Monoclinic Ti10CdIn from first principles

Ti10CdIn was built from Ti5In (Cmmm) by replacing 50% of the In by Cd in an ordered pattern.

We optimised the atoms and lattice with plane-wave r2SCAN in our DFT code, keeping the symmetry. For comparison we relaxed it with the hybrid HSE06 (our DFT code), PBEsol (our DFT code) and the machine-learned potential PET-OMat-S.

Computing times, on virtual CPUs of a shared AMD EPYC server
Method | k-points | One run
r2SCAN (our DFT code) | 5×5×5 | 91 s on 1 CPU
PBEsol (our DFT code) | 5×5×5 | 62 s on 1 CPU
SCAN (VASP) | 5×5×5 | not given
OFR2 (VASP) | 5×5×5 | not given
HSE06 (our DFT code) | 5×5×5 | 68 s on 6 CPUs
PET-OMat-S | n/a | under 1 s on 1 CPU
One run is the wall time to compute the 12-atom cell from scratch, at fixed geometry with those k-points, plus any analysis of its bands, orbitals and charges, which differs between methods.

HSE06 tends to make a metal's bands too wide and its moments too large, so a GGA is often nearer to measurement. The density of states is a broadened average over interpolated bands, and can be 20% or more from the value at the Fermi level itself.

The crystal is monoclinic, C2/m (No. 12), with a = 8.358 Å, b = 8.278 Å, c = 6.499 Å, β = 108.7°. Its sites are Ti 4e (1/4, 1/4, 0), 8j (0.086, 0.250, 0.345), 4i (0.164, 0, 0.659), 4i (0.335, 0, 0.341); Cd 2a (0, 0, 0); In 2b (0, 1/2, 0).

Property | r2SCAN | HSE06 | PBEsol | PET-OMat-S
Formation energy (eV/atom) | −0.049 | −0.016 | −0.053 | −0.038
Volume per atom (Å³) | 17.74 | 17.70 | 17.18 | 17.92
Bulk modulus (GPa) | n/a | 114 | 115 | 95
Density of states within 0.4 eV of E_F (states/eV per atom) | 1.22 | 0.81 | 1.32 | n/a
Shear modulus (GPa) | n/a | 59 | 44 | 35
Debye temperature from elasticity (K) | n/a | 415 | 359 | 324

It has no band gap in r2SCAN, and the states at the Fermi level are mainly Ti d. It has none in HSE06 either.

At 0 K, r2SCAN finds no imaginary vibration at the zone centre.